Relaxed structures: WMoTe4

In WMoTe4, one Mo atom in 4 was replaced by Al, Sc or In. All runs used one cell of 24 atoms, in which the atoms and the lattice relaxed.

Al substituting for Mo in WMoTe4 (P-6m2), 1 in 4, spin-polarized, relaxed in rev-vdW-DF2 (VASP):
{"group": "P-6m2", "cell": {"a": 7.143, "c": 14.032}, "sites": [["Al", "1a", 0, 0, 0], ["Mo", "3j", 0.004, 0.502, 0], ["Te", "2g", 0, 0, 0.3714], ["Te", "2i", "2/3", "1/3", 0.1264], ["Te", "6n", 0.1702, 0.3404, 0.131], ["Te", "6n", 0.5001, 0.0002, 0.3709], ["W", "1f", "2/3", "1/3", 0.5], ["W", "3k", 0.167, 0.334, 0.5]]}

Sc substituting for Mo in WMoTe4 (P-6m2), 1 in 4, spin-polarized, relaxed in rev-vdW-DF2 (VASP):
{"group": "P-6m2", "cell": {"a": 7.129, "c": 14.054}, "sites": [["Mo", "3j", 0.0394, 0.5197, 0], ["Sc", "1a", 0, 0, 0], ["Te", "2g", 0, 0, 0.372], ["Te", "2i", "2/3", "1/3", 0.1154], ["Te", "6n", 0.1691, 0.3383, 0.1378], ["Te", "6n", 0.5003, 0.0005, 0.3709], ["W", "1f", "2/3", "1/3", 0.5], ["W", "3k", 0.1674, 0.3348, 0.5]]}

In substituting for Mo in WMoTe4 (P-6m2), 1 in 4, spin-polarized, relaxed in rev-vdW-DF2 (VASP):
24
Lattice="7.102 -0.0088 0.0032 -3.5586 6.1462 0.0033 0.0073 0.013 14.5323" pbc="T T T"
Te 3.519 2.058 1.653
Te 1.682 5.228 1.823
Te -0.103 2.179 1.881
Te -1.479 4.945 2.324
Te 1.758 3.083 5.422
Te 3.553 0.018 5.46
Te 7.097 0 5.451
Te 5.308 3.06 5.465
W 0.005 2.06 7.266
W 3.512 2.068 7.268
W -1.787 5.127 7.268
W 1.765 5.109 7.269
Te 3.551 0.016 9.07
Te 1.756 3.079 9.114
Te 5.308 3.057 9.075
Te 3.536 6.144 9.087
Te -1.476 4.952 12.211
Te -0.139 2.07 12.714
Te 1.605 5.142 12.65
Te 3.524 2.066 12.881
Mo 1.629 3.165 14.533
Mo -1.711 3.465 14.532
Mo -0.302 5.905 14.535
In -3.255 5.979 14.534
